Tetragonal Zn2SO from first principles

This crystal was built from MgO (Fm-3m) by replacing Mg by Zn, then replacing 50% of the O by S in an ordered pattern.

The geometry is from PBEsol (Quantum ESPRESSO, 45 Ry cutoff) under symmetry constraints. Single-point runs followed with the hybrid HSE06 (VASP) and r2SCAN (VASP). Values from the machine-learned potential MACE-MPA-0 follow a separate relaxation.

Computing times, on virtual CPUs of a shared server
Method | k-points | One run
PBEsol (Quantum ESPRESSO) | 8×8×6 | 2.9 min on 2 CPUs
r2SCAN (VASP) | 8×8×6 | not given
HSE06 (VASP) | 5×5×3 | not given
MACE-MPA-0 | n/a | under 1 s on 1 CPU
One run is the wall time to compute the 4-atom cell from scratch, at fixed geometry with those k-points, plus any analysis of its bands, orbitals and charges, which differs between methods.

The formation energy's elemental references include the S8 molecule.

data_Zn2SO
_symmetry_space_group_name_H-M 'P4/mmm'
_symmetry_Int_Tables_number 123
_cell_length_a 3.35
_cell_length_b 3.35
_cell_length_c 4.585
_cell_angle_alpha 90
_cell_angle_beta 90
_cell_angle_gamma 90
loop_
_atom_site_label
_atom_site_fract_x
_atom_site_fract_y
_atom_site_fract_z
O1 0 0 0.5
S1 0.5 0.5 0
Zn1 0 0 0
Zn2 0.5 0.5 0.5

At 0 K, local-orbital revPBE in the program SIESTA finds it unstable, with imaginary vibration at the zone centre (down to 158i cm⁻¹).

Property | Method and value
Band gap (eV) | PBEsol gives 0.00, HSE06 gives 0.96, r2SCAN gives 0.21
Formation energy (eV/atom) | PBEsol gives −0.739, MACE-MPA-0 gives −0.776
Volume per atom (Å³) | PBEsol gives 12.87, MACE-MPA-0 gives 13.18
Bulk modulus (GPa) | MACE-MPA-0 gives 96
Shear modulus (GPa) | MACE-MPA-0 gives 50
Debye temperature from elasticity (K) | MACE-MPA-0 gives 417
Highest TO phonon at Γ (cm⁻¹) | MACE-MPA-0 gives 341

It has no band gap in PBEsol.